Relaxed structures: Ti3B4

In Ti3B4, one B atom in 20 (9-fold site) was replaced by S or Cl. All runs used one cell of 35 atoms, in which the atoms and the lattice relaxed.

S substituting for B (9-fold site) in Ti3B4 (C2/m), 1 in 20, relaxed in r2SCAN:
35
Lattice="-6.0973 -3.2731 0 3.0484 -6.5457 0 -4.5728 1.6363 6.8787" pbc="T T T"
Ti -3.05 -6.531 0.022
Ti 0 -6.546 0.015
Ti -6.096 -3.288 0.022
Ti -3.041 -3.288 0.007
Ti -0.007 -3.258 0.007
B -1.527 -8.182 0.901
B -4.573 -4.909 0.884
B -1.525 -4.914 0.884
B 1.527 -4.91 0.901
B -1.524 -1.632 0.884
B -3.049 -8.182 1.82
B -6.096 -4.907 1.808
B -3.05 -4.912 1.808
B -0.001 -4.911 1.819
B -3.048 -1.635 1.819
Ti -4.572 -6.544 2.544
Ti -1.527 -6.543 2.548
Ti -4.574 -3.275 2.544
Ti -1.524 -3.273 2.5
Ti -1.522 -0.003 2.548
Ti -6.053 -8.22 4.323
Ti -6.056 -4.878 4.322
Ti -3.09 -4.941 4.322
Ti -6.097 -1.637 4.33
Ti -3.093 -1.599 4.323
S -1.524 -3.273 4.906
B -4.561 -6.554 5.068
B -7.618 -3.274 5.069
B -4.585 -3.265 5.068
B -4.576 0.001 5.069
B -9.146 -3.273 5.997
B -6.101 -3.267 5.994
B -6.093 -0.006 5.994
B -5.99 -6.549 6.056
B -3.156 -3.27 6.056

S substituting for B (9-fold site) in Ti3B4 (C2/m), 1 in 20, relaxed in PBEsol:
35
Lattice="-6.0734 -3.2423 0 3.0365 -6.4842 0 -4.555 1.6209 6.8423" pbc="T T T"
Ti -3.038 -6.474 0.018
Ti 0 -6.484 0.014
Ti -6.072 -3.253 0.018
Ti -3.03 -3.255 0.007
Ti -0.007 -3.229 0.007
B -1.521 -8.105 0.9
B -4.555 -4.863 0.881
B -1.519 -4.868 0.881
B 1.521 -4.864 0.9
B -1.518 -1.616 0.881
B -3.037 -8.105 1.818
B -6.071 -4.859 1.802
B -3.039 -4.868 1.802
B 0 -4.866 1.814
B -3.036 -1.618 1.814
Ti -4.556 -6.482 2.532
Ti -1.52 -6.481 2.536
Ti -4.555 -3.244 2.532
Ti -1.518 -3.242 2.49
Ti -1.517 -0.004 2.536
Ti -6.031 -8.14 4.3
Ti -3.076 -4.892 4.299
Ti -6.034 -4.835 4.299
Ti -6.073 -1.621 4.306
Ti -3.079 -1.587 4.3
S -1.518 -3.242 4.875
B -4.543 -6.493 5.035
B -7.588 -3.243 5.038
B -4.567 -3.234 5.035
B -4.558 0 5.038
B -5.972 -6.487 6.02
B -9.11 -3.242 5.963
B -6.077 -3.237 5.962
B -3.138 -3.239 6.02
B -6.07 -0.006 5.962

S substituting for B (9-fold site) in Ti3B4 (C2/m), 1 in 20, relaxed in HSE06:
35
Lattice="-6.0728 -3.2525 0 3.036 -6.5041 0 -4.5544 1.6258 6.8502" pbc="T T T"
Ti -3.038 -6.491 0.021
Ti 0 -6.504 0.015
Ti -6.071 -3.266 0.021
Ti -3.029 -3.266 0.008
Ti -0.007 -3.238 0.008
B -1.521 -8.13 0.898
B -4.555 -4.878 0.88
B -1.519 -4.883 0.881
B 1.521 -4.879 0.898
B -1.518 -1.622 0.881
B -3.037 -8.13 1.817
B -6.071 -4.876 1.807
B -3.038 -4.881 1.807
B 0 -4.88 1.817
B -3.036 -1.624 1.817
Ti -4.553 -6.503 2.536
Ti -1.521 -6.502 2.54
Ti -4.557 -3.254 2.536
Ti -1.518 -3.252 2.497
Ti -1.516 -0.003 2.54
Ti -6.03 -8.167 4.302
Ti -3.076 -4.908 4.302
Ti -6.034 -4.848 4.302
Ti -6.073 -1.626 4.309
Ti -3.08 -1.59 4.302
S -1.518 -3.252 4.884
B -4.544 -6.513 5.039
B -7.587 -3.254 5.042
B -4.566 -3.244 5.039
B -4.558 0.001 5.042
B -5.969 -6.508 6.029
B -9.109 -3.253 5.971
B -6.076 -3.245 5.969
B -3.141 -3.249 6.029
B -6.07 -0.007 5.969

Cl substituting for B (9-fold site) in Ti3B4 (C2/m), 1 in 20, relaxed in r2SCAN:
35
Lattice="-6.1246 -3.2668 0 3.0625 -6.5339 0 -4.5935 1.6336 6.8993" pbc="T T T"
Ti -3.067 -6.523 0.025
Ti 0 -6.534 0.026
Ti -6.12 -3.277 0.025
Ti -3.051 -3.292 0.006
Ti -0.011 -3.242 0.006
B -1.534 -8.167 0.913
B -4.593 -4.9 0.884
B -1.535 -4.912 0.884
B 1.534 -4.901 0.913
B -1.527 -1.621 0.884
B -3.062 -8.167 1.828
B -6.122 -4.897 1.811
B -3.065 -4.904 1.811
B -0.006 -4.901 1.837
B -3.056 -1.632 1.837
Ti -4.586 -6.529 2.549
Ti -4.601 -3.271 2.549
Ti -1.531 -3.267 2.46
Ti -1.532 -6.53 2.56
Ti -1.53 -0.004 2.56
Ti -6.069 -8.198 4.34
Ti -6.08 -4.879 4.337
Ti -3.107 -4.922 4.337
Ti -6.125 -1.633 4.346
Ti -3.118 -1.603 4.34
Cl -1.531 -3.267 4.786
B -4.569 -6.539 5.083
B -7.656 -3.276 5.084
B -4.618 -3.261 5.083
B -4.594 0.009 5.084
B -9.187 -3.267 6.012
B -6.14 -3.268 6.011
B -6.109 0.001 6.011
B -5.912 -6.542 6.134
B -3.275 -3.259 6.134

Cl substituting for B (9-fold site) in Ti3B4 (C2/m), 1 in 20, relaxed in PBEsol:
35
Lattice="-6.0951 -3.2355 0 3.0475 -6.4709 0 -4.5713 1.6177 6.8584" pbc="T T T"
Ti -3.051 -6.466 0.019
Ti 0 -6.471 0.023
Ti -3.037 -3.257 0.007
Ti -6.091 -3.241 0.019
Ti -0.011 -3.214 0.007
B -1.528 -8.088 0.911
B -4.571 -4.853 0.881
B -1.526 -4.865 0.88
B 1.527 -4.854 0.911
B -1.521 -1.606 0.88
B -3.048 -8.089 1.826
B -3.05 -4.859 1.804
B -0.005 -4.855 1.828
B -6.093 -4.848 1.804
B -3.043 -1.616 1.828
Ti -4.566 -6.465 2.536
Ti -1.524 -6.467 2.547
Ti -4.577 -3.241 2.536
Ti -1.524 -3.235 2.455
Ti -1.523 -0.004 2.547
Ti -6.046 -8.114 4.315
Ti -3.086 -4.87 4.312
Ti -6.057 -4.837 4.312
Ti -6.095 -1.618 4.318
Ti -3.097 -1.593 4.315
Cl -1.524 -3.235 4.772
B -4.549 -6.476 5.044
B -7.618 -3.242 5.049
B -4.593 -3.23 5.044
B -4.572 0.006 5.049
B -9.143 -3.236 5.976
B -6.108 -3.236 5.974
B -6.082 0 5.974
B -5.905 -6.477 6.085
B -3.238 -3.229 6.085

Cl substituting for B (9-fold site) in Ti3B4 (C2/m), 1 in 20, relaxed in HSE06:
35
Lattice="-6.0966 -3.2467 0 3.0483 -6.4935 0 -4.5725 1.6234 6.8675" pbc="T T T"
Ti -3.053 -6.485 0.023
Ti 0 -6.493 0.026
Ti -6.092 -3.255 0.023
Ti -3.038 -3.27 0.007
Ti -0.011 -3.224 0.007
B -1.526 -8.116 0.908
B -4.572 -4.87 0.88
B -1.528 -4.88 0.881
B 1.526 -4.871 0.908
B -1.52 -1.613 0.881
B -3.048 -8.117 1.824
B -6.094 -4.868 1.81
B -3.051 -4.872 1.81
B -0.006 -4.871 1.834
B -3.043 -1.623 1.834
Ti -4.563 -6.489 2.538
Ti -1.525 -6.49 2.549
Ti -4.581 -3.251 2.538
Ti -1.524 -3.247 2.461
Ti -1.523 -0.003 2.549
Ti -6.044 -8.146 4.318
Ti -6.056 -4.851 4.314
Ti -3.089 -4.889 4.314
Ti -6.097 -1.623 4.324
Ti -3.101 -1.594 4.318
Cl -1.524 -3.247 4.782
B -4.549 -6.499 5.05
B -4.596 -3.242 5.05
B -7.62 -3.255 5.055
B -4.573 0.008 5.055
B -9.145 -3.247 5.983
B -6.111 -3.246 5.982
B -6.083 -0.001 5.982
B -5.89 -6.501 6.099
B -3.255 -3.239 6.099
